Computed properties of Pb3Zr2SnO9 (Amm2)

This crystal was derived from Pb3Zr2TiO9 (Amm2; itself made from PbZrO3 by substitution) by replacing Ti by Sn.

How was it computed?
VASP relaxed the cell in PBE, with PBE PAW potentials (O, Zr_sv, Sn_d, Pb_d), a 520 eV cutoff, Gaussian smearing of 0.02 eV. A copy was also relaxed with the machine-learned potential SevenNet-l3i5.

Computing times, on virtual CPUs of a shared server
Method | k-points | One run
PBE (VASP) | 6×5×5 | 3.7 min on 6 CPUs
SevenNet-l3i5 | n/a | 1 s on 1 CPU
One run is the wall time to compute the 15-atom cell from scratch, at fixed geometry with those k-points, plus any analysis of its bands, orbitals and charges, which differs between methods.

Spin-orbit coupling is left out of the properties listed below, though the crystal holds Pb.

Where are the atoms?
Orthorhombic, Amm2 (No. 38), with a = 4.175 Å, b = 5.884 Å, c = 18.025 Å
O 4e (1/2, 0.266, 0.0968), 2a (0, 0, 0.1843), 4e (1/2, 0.237, 0.2640), 2a (0, 0, 0.8508), 4e (1/2, 0.263, 0.4319), 2a (0, 0, 0.5198)
Sn 2b (1/2, 0, 0.5054)
Zr 2b (1/2, 0, 0.1698), 2b (1/2, 0, 0.8373)
Pb 2a (0, 0, 0.3187), 2a (0, 0, 0.9843), 2a (0, 0, 0.6512)

Zr has 6 O at 2.04 to 2.20 Å; Sn has 6 O at 2.04 to 2.15 Å; Pb has 5 O at 2.37 to 2.70 Å.

What does the calculation predict?
Property | PBE | SevenNet-l3i5
Band gap (eV) | 2.77 | n/a
Formation energy (eV/atom) | −2.137 | −2.082
Volume per atom (Å³) | 14.76 | 14.93
Harmonic-mean electron mass (m_e) | 0.386 | n/a

In PBE the gap is indirect; the valence edge is mainly O p and Pb s.

What is known of its stability?
At 0 K, SevenNet-l3i5 finds it unstable, with imaginary vibration at the zone centre (down to 63i cm⁻¹).